Relaxed structures: Sn4GeSeTe4

One point defect at a time was put into Sn4GeSeTe4: Ge-on-Te antisite (site 3 of 4); Ge interstitial. The perfect cell has 30 atoms. Its lattice was held, and the atoms relaxed.

A neutral Ge-on-Te antisite (site 3 of 4) in Sn4GeSeTe4 (Cm), 30-atom cell, spin-polarized, relaxed in PBEsol (VASP):
30
Lattice="-6.5074 -3.757 0 6.5074 -3.757 0 2.1691 1.2523 17.8563" pbc="T T T"
Ge -6.471 -3.736 0.025
Ge -2.118 -3.72 0.03
Ge 2.227 -3.731 0.03
Se -4.388 -2.534 1.693
Se -0.036 -2.518 1.689
Se 4.308 -2.529 1.689
Sn 0.001 -5.006 3.194
Sn 2.173 -1.253 3.194
Sn -2.163 -1.249 3.202
Te -2.207 -3.766 5.223
Te 2.142 -3.785 5.223
Te -0.024 -0.014 5.22
Sn -0.012 -2.508 7.01
Sn 4.329 -2.513 7.01
Sn -4.34 -2.506 7.088
Te -0.051 -4.992 8.999
Te 2.158 -1.305 8.999
Te -2.153 -1.243 8.985
Sn 2.178 -3.919 10.846
Sn -2.305 -3.668 10.846
Sn 0.162 0.093 10.875
Ge -4.328 -2.499 12.607
Te 0.004 -2.511 12.692
Te 4.334 -2.498 12.692
Sn 0.215 -5.096 14.28
Sn -2.332 -1.346 14.284
Sn 2.202 -1.023 14.28
Te -2.146 -3.781 16.386
Te 2.16 -3.726 16.386
Te -0.025 -0.015 16.382

A neutral Ge interstitial in Sn4GeSeTe4 (Cm), 30-atom cell, relaxed in PBEsol (VASP):
31
Lattice="-6.5074 -3.757 0 6.5074 -3.757 0 2.1691 1.2523 17.8563" pbc="T T T"
Ge -6.457 -3.753 0.088
Ge 2.198 -3.715 0.088
Ge -2.177 -3.762 0.164
Se -4.245 -2.579 1.527
Se 4.32 -2.387 1.527
Se -0.078 -2.55 1.55
Sn 0.118 -5.085 3.079
Sn 4.331 -4.869 3.079
Sn 2.074 -1.307 3.091
Te -2.146 -3.744 4.447
Te 2.145 -3.738 5.15
Te 0.004 -0.03 5.15
Ge -2.247 -3.802 7.03
Sn 1.934 -6.116 7.081
Sn 4.347 -2.781 7.081
Sn 0.143 -2.422 7.136
Te 0.014 -5.005 9.187
Te 4.349 -4.999 9.187
Te 2.127 -1.277 9.151
Sn -2.185 -3.766 10.902
Sn 2.169 -3.754 10.928
Sn 0.002 -0.002 10.928
Te -4.308 -2.501 12.818
Te -0.014 -2.513 12.781
Te 4.357 -2.481 12.818
Sn 0.035 -5.028 14.57
Sn 4.339 -4.969 14.57
Sn 2.158 -1.259 14.571
Te -2.176 -3.761 16.423
Te 2.211 -3.766 16.448
Te 6.52 -3.717 16.448
